Relaxed structures: Rh2Al3

Films of Rh2Al3 were cut with (0001) or (10-10) faces. Each has the bulk's composition, and bare surfaces. The in-plane lattice was held at the bulk's, and all atoms relaxed.

The (0001) surface of Rh2Al3 (P-3m1), 10.2 Å film, relaxed in r2SCAN:
10
Lattice="4.1603 0 0 -2.0801 3.6029 0 0 0 21.682" pbc="T T F"
Al 0 2.402 6.622
Rh 2.08 1.201 7.493
Al 0 0 8.274
Rh 0 2.402 9.148
Al 2.08 1.201 10.046
Al 0 2.402 11.636
Rh 2.08 1.201 12.534
Al 0 0 13.408
Rh 0 2.402 14.189
Al 2.08 1.201 15.06

The (0001) surface of Rh2Al3 (P-3m1), 10.2 Å film, relaxed in PBEsol:
10
Lattice="4.1533 0 0 -2.0767 3.5969 0 0 0 21.682" pbc="T T F"
Al 0 2.398 6.613
Rh 2.077 1.199 7.502
Al 0 0 8.295
Rh 0 2.398 9.142
Al 2.077 1.199 10.054
Al 0 2.398 11.628
Rh 2.077 1.199 12.54
Al 0 0 13.387
Rh 0 2.398 14.18
Al 2.077 1.199 15.069

The (10-10) surface of Rh2Al3 (P-3m1), 10.8 Å film, relaxed in r2SCAN:
15
Lattice="4.1603 0 0 0 5.0937 0 0 0 22.5926" pbc="T T F"
Rh 0 0.889 6.545
Al 0 3.371 6.645
Al 2.08 0.283 7.649
Al 0 1.818 8.933
Rh 0 4.327 8.878
Rh 2.08 0.815 10.105
Al 2.08 3.312 10.066
Al 0 0 11.296
Al 2.08 1.782 12.526
Rh 2.08 4.279 12.488
Rh 0 0.767 13.714
Al 0 3.275 13.659
Al 2.08 4.811 14.944
Al 0 1.723 15.948
Rh 0 4.204 16.047

The (10-10) surface of Rh2Al3 (P-3m1), 10.8 Å film, relaxed in PBEsol:
15
Lattice="4.1533 0 0 0 5.082 0 0 0 22.5926" pbc="T T F"
Rh 0 0.889 6.563
Al 0 3.366 6.644
Al 2.077 0.28 7.65
Al 0 1.82 8.945
Rh 0 4.325 8.886
Rh 2.077 0.807 10.106
Al 2.077 3.304 10.07
Al 0 0 11.296
Al 2.077 1.778 12.522
Rh 2.077 4.275 12.486
Al 0 3.262 13.647
Rh 0 0.757 13.707
Al 2.077 4.802 14.943
Al 0 1.716 15.949
Rh 0 4.193 16.03
